Relaxed structures: PtNi3SiGe3

In PtNi3SiGe3, every Ni atom was replaced by Ti, Co or Pd. Each began in the structure of PtNi3SiGe3, and the atoms and the lattice relaxed within its symmetry.

PtTi3SiGe3 (Pm), held on the lattice of PtNi3SiGe3, relaxed in PBEsol (VASP):
{"group": "Pm", "cell": {"a": 5.341, "b": 3.489, "c": 5.844, "beta": 90.46}, "sites": [["Ge", "1a", 0.656, 0, 0.0961], ["Ge", "1b", 0.3606, 0.5, 0.9238], ["Ge", "1b", 0.8496, 0.5, 0.5748], ["Pt", "1a", 0.516, 0, 0.6731], ["Si", "1a", 0.1449, 0, 0.4092], ["Ti", "1a", 0.0315, 0, 0.8248], ["Ti", "1b", 0.4619, 0.5, 0.3435], ["Ti", "1b", 0.9795, 0.5, 0.1547]]}
